Computed properties of CdMg5S3Te3 (P3m1)

CdMg5S3Te3 was derived from CdZn5S3Te3 (P3m1; itself made from ZnS by substitution) by replacing Zn by Mg.

We optimised the atoms and lattice with plane-wave LDA in VASP, keeping the symmetry. For comparison we relaxed it with the machine-learned potential PET-OMAD-S.

Computing times, on virtual CPUs of a shared server
Method | k-points | One run
LDA (VASP) | 8×8×1 | 2.4 min on 1 CPU
PET-OMAD-S | n/a | under 1 s on 1 CPU
One run is the wall time to compute the 12-atom cell from scratch, at fixed geometry with those k-points, plus any analysis of its bands, orbitals and charges, which differs between methods.

Spin-orbit coupling is left out of the properties listed below, though the crystal holds Te. The formation energy's elemental references include the S8 molecule.

Property | LDA | PET-OMAD-S
Band gap (eV) | 0.72 | n/a
Formation energy (eV/atom) | −1.036 | −0.991
Volume per atom (Å³) | 26.95 | 27.72
Harmonic-mean electron mass (m_e) | 0.184 | n/a
Harmonic-mean hole mass (m_e) | 0.33 | n/a

In LDA the gap is direct; the valence edge is mainly Te p; the conduction edge is mainly S s and Mg s.

At 0 K, PET-OMAD-S finds a vibration that is very soft or unstable.

The crystal is trigonal, P3m1 (No. 156), with a = 4.257 Å, c = 20.602 Å. Its sites are S 1b (1/3, 2/3, 0.0318), 1c (2/3, 1/3, 0.3649), 1c (2/3, 1/3, 0.8859); Mg 1b (1/3, 2/3, 0.1499), 1a (0, 0, 0.3380), 1b (1/3, 2/3, 0.8601), 1c (2/3, 1/3, 0.4824), 1c (2/3, 1/3, 0.0028); Cd 1a (0, 0, 0.6695); Te 1a (0, 0, 0.5355), 1a (0, 0, 0.2035), 1b (1/3, 2/3, 0.7256). Cd has 4 Te at 2.72 to 2.76 Å.